Relaxed structures: Mg3N2

In Mg3N2, every Mg atom was replaced by Zn or Cd. Each began in the structure of Mg3N2, and the atoms and the lattice relaxed within its symmetry.

Zn3N2 (R-3c), relaxed in r2SCAN (our DFT code):
{"group": "R-3c", "cell": {"a": 5.268, "c": 14.042}, "sites": [["N", "12c", 0, 0, 0.1421], ["Zn", "18e", 0, 0.3051, 0.25]]}

Cd3N2 (R-3c), relaxed in r2SCAN (our DFT code):
{"group": "R-3c", "cell": {"a": 5.822, "c": 15.945}, "sites": [["Cd", "18e", 0, 0.3096, 0.25], ["N", "12c", 0, 0, 0.147]]}

Cd3N2 (R-3c), relaxed in PBEsol (Quantum ESPRESSO):
{"group": "R-3c", "cell": {"a": 5.792, "c": 15.931}, "sites": [["Cd", "18e", 0, 0.3104, 0.75], ["N", "12c", 0, 0, 0.1473]]}

Cd3N2 (R-3c), relaxed in LDA (our DFT code):
{"group": "R-3c", "cell": {"a": 5.714, "c": 15.668}, "sites": [["Cd", "18e", 0, 0.3098, 0.25], ["N", "12c", 0, 0, 0.1468]]}
